Computed properties of MnNi2Pd2Cu3 (P4/mmm)

MnNi2Pd2Cu3 was modelled from MnPd4Cu3 (P4/mmm) by making a 2 + 2 superlattice of Pd and Ni (001) planes.

The geometry is from PBEsol (VASP, 500 eV cutoff) under symmetry constraints. Values from the machine-learned potential PET-OMat-S follow a separate relaxation.

Computing times, on virtual CPUs of a shared Intel Xeon server
Method | k-points | One run
PBEsol (VASP) | 7×7×3 | 4.5 min on 6 CPUs
PET-OMat-S | n/a | under 1 s on 1 CPU
One run is the wall time to compute the 16-atom cell from scratch, at fixed geometry with those k-points, plus any analysis of its bands, orbitals and charges, which differs between methods.

The cell's proportions changed by 29% as it relaxed. The formation energy's elemental references include antiferromagnetic fcc Mn. The anisotropy is the energy with the spins across an axis, as a mean over such directions, less that with them along it. Here that axis is the crystal's main axis of symmetry. It is the spin-orbit part alone, with no dipolar or shape energy, for a perfectly ordered crystal at 0 K, from the magnetic force theorem on a finer k-mesh than the one listed (in the first method, 17×17×5). In tests on 17 metals, PBEsol gave the measured sign for 16, but came within a factor of two for only 10. Bulk MnNi2Pd2Cu3 (2 + 2 superlattice) was computed with parallel spins. At its relaxed geometry under PBEsol, one antiparallel start ends about 45 meV per magnetic atom lower, so the moment, gap and stability given are not the ground state's.

The crystal is tetragonal (P4/mmm). Its primitive cell in extended XYZ format, in Å:
16
Lattice="3.7668 0 0 0 3.7668 0 0 0 13.6557" pbc="T T T"
Mn 0 0 0.275
Mn 0 0 6.553
Cu 0 0 3.414
Cu 0 0 10.242
Cu 1.883 1.883 0.254
Cu 1.883 1.883 6.574
Cu 1.883 1.883 3.414
Cu 1.883 1.883 10.242
Ni 0 1.883 1.845
Ni 0 1.883 4.982
Ni 1.883 0 1.845
Ni 1.883 0 4.982
Pd 0 1.883 8.407
Pd 0 1.883 12.076
Pd 1.883 0 8.407
Pd 1.883 0 12.076

Property | PBEsol | PET-OMat-S
Formation energy (eV/atom) | −0.047 | −0.082
Spin moment per atom (μB) | 0.51 | n/a
Volume per atom (Å³) | 12.11 | 12.64
Magnetocrystalline anisotropy (positive for an easy axis), in meV/atom | 0.012 | n/a

It has no band gap in PBEsol.

At 0 K, PET-OMat-S finds no imaginary vibration in a supercell of 64 atoms.